Relaxed structures: PtPd5Si3

One point defect at a time was put into PtPd5Si3: Pd vacancy (site 2 of 3); Si-on-Pd antisite (site 2 of 3); Si-on-Pt antisite. The perfect cell has 36 atoms. Its lattice was held, and the atoms relaxed.

PtPd5Si3 (Amm2), relaxed in PBE (VASP):
{"group": "Amm2", "cell": {"a": 3.538, "b": 11.127, "c": 6.62}, "sites": [["Pd", "2a", 0, 0, 0.7373], ["Pd", "4d", 0, 0.1348, 0.1296], ["Pd", "4e", 0.5, 0.1987, 0.8103], ["Pt", "2b", 0.5, 0, 0.391], ["Si", "2b", 0.5, 0, 0.0011], ["Si", "4d", 0, 0.1624, 0.4953]]}

A neutral Pd vacancy (site 2 of 3) in PtPd5Si3 (Amm2), 36-atom cell, relaxed in PBE (VASP):
{"group": "Amm2", "cell": {"a": 11.127, "b": 7.077, "c": 13.239}, "sites": [["Pd", "2a", 0, 0, 0.1313], ["Pd", "2b", 0.5, 0, 0.3789], ["Pd", "2b", 0.5, 0, 0.8759], ["Pd", "4c", 0.1325, 0, 0.4341], ["Pd", "4c", 0.1378, 0, 0.9411], ["Pd", "4c", 0.3603, 0, 0.1798], ["Pd", "4c", 0.3672, 0, 0.6831], ["Pd", "8f", 0.1815, 0.2271, 0.6071], ["Pd", "8f", 0.3003, 0.2489, 0.3432], ["Pt", "4d", 0, 0.2337, 0.8014], ["Pt", "4e", 0.5, 0.2486, 0.0519], ["Si", "4c", 0.158, 0, 0.7514], ["Si", "4c", 0.1601, 0, 0.2514], ["Si", "4c", 0.3357, 0, 0.5015], ["Si", "4c", 0.3408, 0, 0.9985], ["Si", "4d", 0, 0.2446, 0.5008], ["Si", "4e", 0.5, 0.2461, 0.2457]]}

A neutral Si-on-Pd antisite (site 2 of 3) in PtPd5Si3 (Amm2), 36-atom cell, relaxed in PBE (VASP):
{"group": "Amm2", "cell": {"a": 11.127, "b": 7.077, "c": 13.239}, "sites": [["Pd", "2a", 0, 0, 0.1335], ["Pd", "2b", 0.5, 0, 0.374], ["Pd", "2b", 0.5, 0, 0.87], ["Pd", "4c", 0.1335, 0, 0.4319], ["Pd", "4c", 0.141, 0, 0.9451], ["Pd", "4c", 0.3557, 0, 0.1752], ["Pd", "4c", 0.3695, 0, 0.6795], ["Pd", "8f", 0.175, 0.22, 0.6091], ["Pd", "8f", 0.3042, 0.2452, 0.3449], ["Pt", "4d", 0, 0.2347, 0.801], ["Pt", "4e", 0.5, 0.2471, 0.0484], ["Si", "2a", 0, 0, 0.6487], ["Si", "4c", 0.1621, 0, 0.2525], ["Si", "4c", 0.1794, 0, 0.7663], ["Si", "4c", 0.3385, 0, 0.4985], ["Si", "4c", 0.3454, 0, 0.995], ["Si", "4d", 0, 0.2489, 0.9944], ["Si", "4e", 0.5, 0.2421, 0.241]]}

A neutral Si-on-Pt antisite in PtPd5Si3 (Amm2), 36-atom cell, relaxed in PBE (VASP):
{"group": "Amm2", "cell": {"a": 11.127, "b": 7.077, "c": 13.239}, "sites": [["Pd", "4c", 0.1917, 0, 0.8526], ["Pd", "4c", 0.2069, 0, 0.3332], ["Pd", "4c", 0.2963, 0, 0.5849], ["Pd", "4c", 0.3026, 0, 0.1033], ["Pd", "4d", 0, 0.2228, 0.3929], ["Pd", "4e", 0.5, 0.2421, 0.6285], ["Pd", "8f", 0.1294, 0.2336, 0.6829], ["Pd", "8f", 0.368, 0.2438, 0.9328], ["Pt", "2a", 0, 0, 0.0553], ["Pt", "2b", 0.5, 0, 0.3008], ["Pt", "2b", 0.5, 0, 0.8011], ["Si", "2a", 0, 0, 0.2455], ["Si", "2a", 0, 0, 0.5653], ["Si", "2a", 0, 0, 0.7722], ["Si", "2b", 0.5, 0, 0.0036], ["Si", "2b", 0.5, 0, 0.4931], ["Si", "8f", 0.1716, 0.2349, 0.0027], ["Si", "8f", 0.3377, 0.2429, 0.7497]]}
